Relaxed structures: Ti4Mo3Al9

In Ti4Mo3Al9, one Ti atom in 8 (site 2 of 3) was replaced by Mg, V or W. All runs used one cell of 32 atoms, in which the atoms and the lattice relaxed.

Mg substituting for Ti (site 2 of 3) in Ti4Mo3Al9 (P4/mmm), 1 in 8, relaxed in r2SCAN (VASP):
{"group": "I4/mmm", "cell": {"a": 7.871, "c": 16.053}, "sites": [["Al", "4d", 0, 0.5, 0.25], ["Al", "16n", 0, 0.2485, 0.3739], ["Al", "16n", 0, 0.2506, 0.1263], ["Mg", "2a", 0, 0, 0], ["Mo", "4e", 0, 0, 0.2502], ["Mo", "8h", 0.2468, 0.2468, 0.5], ["Ti", "2b", 0, 0, 0.5], ["Ti", "4c", 0, 0.5, 0], ["Ti", "8f", 0.25, 0.25, 0.25]]}

Mg substituting for Ti (site 2 of 3) in Ti4Mo3Al9 (P4/mmm), 1 in 8, relaxed in PBEsol (VASP):
{"group": "I4/mmm", "cell": {"a": 7.831, "c": 16.04}, "sites": [["Al", "4d", 0, 0.5, 0.25], ["Al", "16n", 0, 0.2477, 0.3739], ["Al", "16n", 0, 0.2509, 0.1259], ["Mg", "2a", 0, 0, 0], ["Mo", "4e", 0, 0, 0.2494], ["Mo", "8h", 0.2455, 0.2455, 0.5], ["Ti", "2b", 0, 0, 0.5], ["Ti", "4c", 0, 0.5, 0], ["Ti", "8f", 0.25, 0.25, 0.25]]}

V substituting for Ti (site 2 of 3) in Ti4Mo3Al9 (P4/mmm), 1 in 8, relaxed in r2SCAN (VASP):
{"group": "I4/mmm", "cell": {"a": 7.759, "c": 16.358}, "sites": [["Al", "4d", 0, 0.5, 0.25], ["Al", "16n", 0, 0.2448, 0.1249], ["Al", "16n", 0, 0.2494, 0.3762], ["Mo", "4e", 0, 0, 0.2528], ["Mo", "8h", 0.2441, 0.2441, 0], ["Ti", "2b", 0, 0, 0.5], ["Ti", "4c", 0, 0.5, 0], ["Ti", "8f", 0.25, 0.25, 0.25], ["V", "2a", 0, 0, 0]]}

V substituting for Ti (site 2 of 3) in Ti4Mo3Al9 (P4/mmm), 1 in 8, relaxed in PBEsol (VASP):
{"group": "I4/mmm", "cell": {"a": 7.718, "c": 16.336}, "sites": [["Al", "4d", 0, 0.5, 0.25], ["Al", "16n", 0, 0.2449, 0.1246], ["Al", "16n", 0, 0.2489, 0.3764], ["Mo", "4e", 0, 0, 0.2523], ["Mo", "8h", 0.2443, 0.2443, 0], ["Ti", "2b", 0, 0, 0.5], ["Ti", "4c", 0, 0.5, 0], ["Ti", "8f", 0.25, 0.25, 0.25], ["V", "2a", 0, 0, 0]]}

W substituting for Ti (site 2 of 3) in Ti4Mo3Al9 (P4/mmm), 1 in 8, relaxed in r2SCAN (VASP):
{"group": "I4/mmm", "cell": {"a": 7.759, "c": 16.437}, "sites": [["Al", "4d", 0, 0.5, 0.25], ["Al", "16n", 0, 0.2453, 0.1245], ["Al", "16n", 0, 0.2487, 0.3752], ["Mo", "4e", 0, 0, 0.2519], ["Mo", "8h", 0.2492, 0.2492, 0.5], ["Ti", "2b", 0, 0, 0.5], ["Ti", "4c", 0, 0.5, 0], ["Ti", "8f", 0.25, 0.25, 0.25], ["W", "2a", 0, 0, 0]]}

W substituting for Ti (site 2 of 3) in Ti4Mo3Al9 (P4/mmm), 1 in 8, relaxed in PBEsol (VASP):
{"group": "I4/mmm", "cell": {"a": 7.722, "c": 16.394}, "sites": [["Al", "4d", 0, 0.5, 0.25], ["Al", "16n", 0, 0.2456, 0.1243], ["Al", "16n", 0, 0.2483, 0.3754], ["Mo", "4e", 0, 0, 0.2516], ["Mo", "8h", 0.2489, 0.2489, 0.5], ["Ti", "2b", 0, 0, 0.5], ["Ti", "4c", 0, 0.5, 0], ["Ti", "8f", 0.25, 0.25, 0.25], ["W", "2a", 0, 0, 0]]}
